Computed properties of CoNiCdGe (P4mm)

The starting structure is that of CoGa (Pm-3m), with Ga replaced by equal parts of Cd and Ge and half of the Co replaced by Ni in one ordered arrangement.

Method
We optimised the atoms and lattice with plane-wave PBEsol in VASP, keeping the symmetry. For comparison we relaxed it with the machine-learned potential MACE-MPA-0.

Computing times, on virtual CPUs of a shared server
Method | k-points | One run
PBEsol (VASP) | 14×14×6 | 88 s on 1 CPU
MACE-MPA-0 | n/a | under 1 s on 1 CPU
One run is the wall time to compute the 4-atom cell from scratch, at fixed geometry with those k-points, plus any analysis of its bands, orbitals and charges, which differs between methods.

The density of states is a broadened average over interpolated bands, and can be 20% or more from the value at the Fermi level itself. The properties listed below are for a state with no moment on Co or Ni. The Fermi velocity is from interpolated bands, which at times puts it 10 to 20% too low.

Structure
data_CoNiCdGe
_symmetry_space_group_name_H-M 'P4mm'
_symmetry_Int_Tables_number 99
_cell_length_a 2.845
_cell_length_b 2.845
_cell_length_c 6.518
_cell_angle_alpha 90
_cell_angle_beta 90
_cell_angle_gamma 90
loop_
_atom_site_label
_atom_site_fract_x
_atom_site_fract_y
_atom_site_fract_z
Co1 0 0 0.9523
Ni1 0 0 0.5443
Ge1 0.5 0.5 0.7554
Cd1 0.5 0.5 0.248

Properties
Formation energy (eV/atom): PBEsol gives −0.110, MACE-MPA-0 gives −0.068
Volume per atom (Å³): PBEsol gives 13.19, MACE-MPA-0 gives 13.77
Bulk modulus (GPa): PBEsol gives 153, MACE-MPA-0 gives 131
Density of states at E_F (states/eV per atom): PBEsol gives 0.57
Shear modulus (GPa): PBEsol gives 58, MACE-MPA-0 gives 49
Debye temperature from elasticity (K): PBEsol gives 348, MACE-MPA-0 gives 323
Highest phonon at Γ (cm⁻¹): PBEsol gives 249, MACE-MPA-0 gives 208
Mean Fermi velocity (10⁵ m/s): PBEsol gives 3.7

It has no band gap in PBEsol, and the states at the Fermi level are mainly Co d and Ni d.

Stability
At 0 K, PBEsol finds no imaginary vibration at the zone centre.